Relaxed structures: RbScHgBr6

One point defect at a time was put into RbScHgBr6: Br vacancy; H interstitial. The perfect cell has 27 atoms. Its lattice was held, and the atoms relaxed.

A neutral Br vacancy in RbScHgBr6 (P312), 27-atom cell, spin-polarized, relaxed in r2SCAN:
26
Lattice="7.1209 0 7.5684 -3.5604 6.1669 7.5684 -3.5604 -6.1669 7.5684" pbc="T T T"
Br -2.277 0.18 5.209
Br -2.485 3.924 5.28
Br 4.369 0.034 5.556
Rb -3.368 -5.954 7.627
Rb -0.883 -0.492 8.458
Br -1.6 2.863 9.041
Br -1.382 -3.889 9.973
Br 2.008 3.874 10.018
Br 2.149 -4.018 10.138
Br 2.205 0.096 10.092
Sc -3.479 2.142 10.733
Hg -3.591 -2.107 11.348
Hg 3.738 -1.979 11.329
Sc 3.507 2.03 11.421
Hg -0.059 3.698 11.584
Br -1.861 0.466 11.937
Sc 0.244 -3.939 12.023
Br -2.435 4.192 12.37
Br -5.329 2.06 12.632
Br 1.487 2.128 13.243
Br 1.836 -2.309 13.341
Br -1.653 -3.211 13.589
Rb -0.309 -0.173 15.111
Br 2.768 0.202 16.818
Br 2.08 3.951 17.005
Br 1.661 -3.875 17.085

A neutral Br vacancy in RbScHgBr6 (P312), 27-atom cell, spin-polarized, relaxed in PBEsol:
26
Lattice="7.0595 0 7.4945 -3.5297 6.1137 7.4945 -3.5297 -6.1137 7.4945" pbc="T T T"
Br 1.033 -2.002 4.789
Br -2.272 0.114 5.173
Br 4.157 0.017 5.353
Br -2.366 3.79 5.361
Rb -0.781 -0.446 8.366
Br -1.51 2.84 8.999
Br -4.189 0.152 9.139
Br -1.426 -3.625 9.846
Br 2.064 -3.879 9.976
Br 2.243 0.112 10.009
Br 2.043 3.843 9.995
Sc -3.431 2.118 10.649
Hg 3.729 -1.99 11.206
Hg -3.543 -1.996 11.268
Sc 3.507 2.026 11.346
Hg -0.13 3.461 11.462
Br -1.805 0.455 11.849
Sc 0.194 -3.842 11.864
Br -5.34 1.938 12.428
Br 1.489 2.124 13.159
Br 1.849 -2.391 13.259
Br -1.664 -3.075 13.435
Rb 3.448 -5.834 14.876
Rb -0.22 -0.229 15.02
Br 2.104 3.854 16.79
Br 1.71 -3.755 16.991

A neutral H interstitial in RbScHgBr6 (P312), 27-atom cell, relaxed in r2SCAN:
28
Lattice="7.1209 0 7.5684 -3.5604 6.1669 7.5684 -3.5604 -6.1669 7.5684" pbc="T T T"
Br 1.126 2.002 4.922
Br 4.3 -0.064 5.005
Br -2.231 0.393 5.403
Br -2.06 -4.025 5.816
Rb 6.605 -0.121 7.601
Rb 0.484 0.184 7.749
Br 2.022 3.73 9.414
Br 1.973 -4.049 9.57
Br -1.241 -2.153 9.621
Br 3.293 0.133 9.554
Br -4.543 0.485 9.953
Br -1.292 2.003 10.186
Br -4.276 4.166 10.482
Sc 3.551 2.338 10.893
Sc -0.173 -4.103 11.039
Hg -3.562 -1.875 11.248
Hg -0.456 4.251 11.155
Hg 3.536 -2.366 11.397
Sc -3.556 2.078 11.852
Br 4.538 4.121 12.557
Br 1.702 1.831 12.712
Br 0.944 -2.628 12.879
Br -2.633 -0.134 13.107
H 3.531 0.89 13.305
Br -2.066 3.518 13.487
Rb 0.149 -0.104 15.133
Br 2.159 -3.412 16.968
Br -4.695 0.15 16.975

A neutral H interstitial in RbScHgBr6 (P312), 27-atom cell, relaxed in PBEsol:
28
Lattice="7.0595 0 7.4945 -3.5297 6.1137 7.4945 -3.5297 -6.1137 7.4945" pbc="T T T"
Br 4.232 0.012 4.926
Br -2.253 0.338 5.127
Br -2.027 -3.803 5.72
Rb 6.555 -0.003 7.427
Rb 0.303 0.213 7.617
Br 1.967 -3.927 9.37
Br 3.199 0.101 9.354
Br -1.272 -2.124 9.56
Br 1.933 3.611 9.605
Br -4.501 0.411 9.957
Br -4.101 4.054 10.221
Br -1.179 1.804 10.287
Sc 3.628 2.172 10.846
Hg -0.738 4.324 10.945
Sc -0.074 -3.998 10.96
Hg 3.665 -2.327 11.061
Hg -3.526 -1.85 11.249
Sc -3.46 2.047 11.765
Br -2.324 -4.017 12.431
Br 4.525 4.005 12.506
Br 1.148 -2.498 12.652
Br 1.717 1.634 12.76
H 3.224 0.868 12.992
Br -2.685 -0.064 13.174
Br -2.02 3.592 13.338
Rb 0.109 -0.375 15.161
Br 2.101 -3.373 16.784
Br -4.61 0.235 16.758
